Relaxed structures: AlAs

In AlAs, one Al atom in 27 was replaced by Si or Hg. All runs used one cell of 54 atoms, in which the atoms and the lattice relaxed.

Si substituting for Al in AlAs (F-43m), 1 in 27, relaxed in PBE (GPAW):
{"group": "F-43m", "cell": {"a": 17.186}, "sites": [["Al", "16e", 0.1665, 0.1665, 0.6665], ["Al", "16e", 0.1668, 0.1668, 0.3332], ["Al", "24f", 0, 0, 0.3337], ["Al", "48h", 0.0013, 0.1669, 0.1669], ["As", "4c", 0.25, 0.25, 0.25], ["As", "16e", 0.0819, 0.0819, 0.9181], ["As", "16e", 0.0833, 0.0833, 0.5833], ["As", "24g", 0.0836, 0.25, 0.75], ["As", "48h", 0.0833, 0.0833, 0.2504], ["Si", "4a", 0, 0, 0]]}

Hg substituting for Al in AlAs (F-43m), 1 in 27, spin-polarized, relaxed in PBE (GPAW):
{"group": "F-43m", "cell": {"a": 17.254}, "sites": [["Al", "16e", 0.1666, 0.1666, 0.6666], ["Al", "16e", 0.1666, 0.1666, 0.3334], ["Al", "24f", 0, 0, 0.3332], ["Al", "48h", 0.0001, 0.1673, 0.8327], ["As", "4c", 0.25, 0.25, 0.25], ["As", "16e", 0.0833, 0.0833, 0.5833], ["As", "16e", 0.0881, 0.0881, 0.9119], ["As", "24g", 0.0835, 0.25, 0.75], ["As", "48h", 0.0833, 0.0833, 0.2499], ["Hg", "4a", 0, 0, 0]]}
